Relaxed structures: GaAl3O6

Films of GaAl3O6 with (11-20) faces were cut to different thicknesses. Each has the bulk's composition, and bare surfaces. Indices refer to the conventional cell of the ordered crystal (R-3). The in-plane lattice was held at the bulk's, and all atoms relaxed.

GaAl3O6 (R-3), relaxed in r2SCAN:
{"group": "R-3", "cell": {"a": 4.871, "c": 13.513}, "sites": [["Al", "3b", 0, 0, 0.5], ["Al", "6c", 0, 0, 0.3075], ["Ga", "3a", 0, 0, 0], ["O", "18f", 0.0005, 0.6981, 0.591]]}

GaAl3O6 (R-3), relaxed in PBEsol:
{"group": "R-3", "cell": {"a": 4.883, "c": 13.561}, "sites": [["Al", "3b", 0, 0, 0.5], ["Al", "6c", 0, 0, 0.3077], ["Ga", "3a", 0, 0, 0], ["O", "18f", 0.0009, 0.3023, 0.591]]}

GaAl3O6 (R-3), relaxed in r2SCAN+D3(BJ):
{"group": "R-3", "cell": {"a": 4.859, "c": 13.457}, "sites": [["Al", "3b", 0, 0, 0.5], ["Al", "6c", 0, 0, 0.3073], ["Ga", "3a", 0, 0, 0], ["O", "18f", 0.0007, 0.698, 0.5908]]}

The (11-20) surface of GaAl3O6 (R-3), 4.9 Å film, relaxed in r2SCAN:
20
Lattice="7.2062 0.0036 0 -0.623 5.2737 0 0 0 17.3771" pbc="T T F"
O 3.028 0.93 6.596
O 5.347 2.99 6.707
O 0.001 4.482 6.983
Ga 3.794 2.306 7.397
Al 1.633 0.522 7.539
Al 5.426 4.648 7.486
Al 6.874 2.763 7.728
O 1.348 2.333 8.045
O 6.401 0.991 8.125
O 3.77 4.205 8.226
O 6.104 3.711 9.152
O 1.943 0.305 9.332
O 4.097 1.651 9.252
Al 3.001 5.153 9.649
Al 1.659 2.117 9.838
Al 4.448 3.268 9.891
Ga 6.703 0.336 9.98
O 2.667 3.43 10.394
O 4.528 4.926 10.671
O 0.264 1.709 10.781

The (11-20) surface of GaAl3O6 (R-3), 4.9 Å film, relaxed in PBEsol:
20
Lattice="7.2269 0 0 -0.6274 5.2903 0 0 0 17.3771" pbc="T T F"
O 3.027 0.918 6.59
O 5.354 2.988 6.704
O -0.009 4.485 6.968
Ga 3.792 2.302 7.395
Al 1.62 0.519 7.54
Al 5.434 4.653 7.487
Al 6.896 2.769 7.729
O 1.363 2.347 8.038
O 6.434 0.991 8.119
O 3.774 4.217 8.221
O 6.125 3.719 9.156
O 1.936 0.298 9.339
O 4.093 1.654 9.259
Al 3.004 5.167 9.648
Al 1.679 2.126 9.837
Al 4.465 3.282 9.89
Ga 6.734 0.343 9.982
O 2.682 3.451 10.409
O 4.546 4.948 10.673
O 0.273 1.727 10.787

The (11-20) surface of GaAl3O6 (R-3), 7.3 Å film, relaxed in r2SCAN:
30
Lattice="7.2062 0.0036 0 -0.623 5.2737 0 0 0 19.8188" pbc="T T F"
O 2.459 0.769 6.42
O 4.531 3.043 6.526
O -0.292 3.92 6.753
Ga 3.174 2.178 7.254
Al 0.658 5.27 7.341
Al 5.185 4.387 7.411
O 6.739 0.78 7.795
Al -0.152 2.548 7.842
O 1.543 2.637 8.27
O 3.841 4.431 8.589
O 1.697 0.052 9.106
O 3.783 1.724 9.118
O 6.11 3.472 9.087
Ga 0 0 9.909
Al 3.603 0.002 9.909
Al 2.08 2.056 9.911
Al 4.503 3.221 9.908
O 0.473 1.805 10.732
O 2.8 3.553 10.701
O 4.886 5.226 10.713
O 2.742 0.846 11.23
O 5.041 2.64 11.549
Al 6.735 2.73 11.977
O -0.156 4.497 12.024
Al 1.398 0.89 12.408
Al 5.925 0.008 12.477
Ga 3.409 3.099 12.565
O 6.875 1.357 13.066
O 2.052 2.234 13.293
O 4.124 4.509 13.398

The (11-20) surface of GaAl3O6 (R-3), 7.3 Å film, relaxed in PBEsol:
30
Lattice="7.2269 0 0 -0.6274 5.2903 0 0 0 19.8188" pbc="T T F"
O 2.499 0.78 6.408
O 4.677 2.954 6.599
O -0.261 3.962 6.736
Ga 3.226 2.172 7.275
Al 1.318 0.015 7.353
Al 5.232 4.392 7.435
O 6.773 0.771 7.82
Al -0.166 2.557 7.808
O 1.546 2.638 8.25
O 3.836 4.432 8.561
O 1.727 0.067 9.126
O 3.802 1.725 9.134
O 6.138 3.495 9.085
Ga 0 0 9.909
Al 3.613 0 9.909
Al 2.078 2.053 9.902
Al 4.521 3.238 9.917
O 0.461 1.796 10.734
O 2.797 3.565 10.685
O 4.872 5.223 10.693
O 2.763 0.858 11.258
O 5.053 2.653 11.568
Al 6.766 2.733 12.011
O -0.174 4.519 11.999
Al 1.367 0.898 12.384
Ga 3.373 3.118 12.544
Al 5.281 5.276 12.466
O 6.861 1.328 13.082
O 1.922 2.336 13.22
O 4.1 4.51 13.411

The (11-20) surface of GaAl3O6 (R-3), 9.8 Å film, relaxed in r2SCAN:
40
Lattice="7.2062 0.0036 0 -0.623 5.2737 0 0 0 22.2604" pbc="T T F"
O 2.509 0.825 6.434
O 4.705 2.967 6.652
O -0.243 4.021 6.693
Ga 3.215 2.222 7.284
Al 1.305 0.077 7.356
Al 5.229 4.461 7.416
O 6.752 0.825 7.726
Al -0.223 2.588 7.705
O 1.485 2.681 8.215
O 3.811 4.489 8.534
O 6.108 3.53 9.01
O 1.743 0.181 9.146
O 3.754 1.778 9.168
Al 1.946 2.071 9.841
Al 3.65 0.075 9.93
Al 4.511 3.297 9.858
Ga -0.576 5.184 9.995
O 2.714 3.571 10.629
O 4.818 5.146 10.705
O 0.454 1.671 10.851
O 2.838 0.968 11.41
O 5.056 2.77 11.555
O -0.046 4.341 11.631
Al 6.848 2.567 12.331
Ga 3.244 2.729 12.266
Al 1.346 0.567 12.42
Al 5.364 4.618 12.403
O 6.743 0.865 13.093
O 1.548 2.458 13.114
O 3.767 4.386 13.25
O 6.063 3.427 13.727
O 1.184 5.232 14.046
O 3.745 1.817 14.535
Al 3.515 0.051 14.556
Al 4.646 3.455 14.845
Al 1.987 2.562 14.905
Ga 0.076 0.417 14.976
O 2.912 3.892 15.567
O 5.17 4.949 15.608
O 0.783 1.814 15.826

The (11-20) surface of GaAl3O6 (R-3), 9.8 Å film, relaxed in PBEsol:
40
Lattice="7.2269 0 0 -0.6274 5.2903 0 0 0 22.2604" pbc="T T F"
O 2.604 0.831 6.432
O -0.196 4.089 6.694
O 4.936 2.848 6.782
Ga 3.323 2.204 7.328
Al 1.369 0.119 7.378
Al 5.303 4.47 7.462
Al -0.274 2.597 7.665
O 6.798 0.808 7.817
O 1.487 2.636 8.174
O 3.81 4.45 8.491
O 6.156 3.561 9.036
O 1.801 0.167 9.17
O 3.794 1.763 9.19
Al 1.951 2.076 9.828
Al 3.645 0.045 9.924
Al 4.545 3.3 9.876
Ga -0.58 5.236 9.978
O 2.732 3.565 10.625
O 4.811 5.152 10.681
O 0.451 1.682 10.836
O 2.848 0.963 11.425
O 5.088 2.783 11.58
O -0.059 4.371 11.635
Al 6.881 2.6 12.336
Ga 3.253 2.7 12.282
Al 1.349 0.57 12.433
Al 5.354 4.636 12.384
O 6.732 0.882 13.07
O 1.499 2.478 13.09
O 3.743 4.374 13.224
O 6.089 3.486 13.77
O 1.813 0.009 14.086
O 3.729 1.837 14.444
Al 3.573 0.048 14.596
Al 4.596 3.466 14.798
Ga -0.024 0.441 14.933
Al 1.93 2.526 14.883
O 4.963 5.087 15.479
O 2.869 3.847 15.566
O 0.696 1.815 15.829

The (11-20) surface of GaAl3O6 (R-3), 9.8 Å film, relaxed in r2SCAN+D3(BJ):
40
Lattice="7.1835 0.0093 0 -0.6169 5.2547 0 0 0 22.2604" pbc="T T F"
O 2.572 0.81 6.458
O -0.2 4.032 6.703
O 4.867 2.84 6.779
Ga 3.278 2.192 7.337
Al 1.362 0.074 7.39
Al 5.261 4.437 7.462
Al -0.264 2.564 7.684
O 6.758 0.798 7.826
O 1.482 2.639 8.195
O 3.794 4.435 8.509
O 6.117 3.534 9.036
O 1.783 0.166 9.172
O 3.768 1.759 9.197
Al 1.941 2.071 9.838
Al 3.623 0.052 9.933
Al 4.519 3.281 9.88
Ga -0.574 5.198 9.978
O 2.717 3.547 10.634
O 4.791 5.128 10.687
O 0.45 1.674 10.832
O 2.833 0.958 11.428
O 5.059 2.768 11.574
O -0.051 4.34 11.626
Al 6.843 2.589 12.327
Ga 3.24 2.689 12.282
Al 1.342 0.561 12.423
Al 5.331 4.615 12.381
O 6.699 0.882 13.064
O 1.5 2.466 13.088
O 3.733 4.362 13.224
O 6.056 3.461 13.751
O 1.185 5.248 14.065
O 3.709 1.843 14.435
Al 3.547 0.068 14.576
Al 4.589 3.459 14.798
Ga 0.006 0.44 14.923
Al 1.921 2.558 14.871
O 4.983 5.056 15.482
O 2.866 3.854 15.558
O 0.711 1.822 15.803
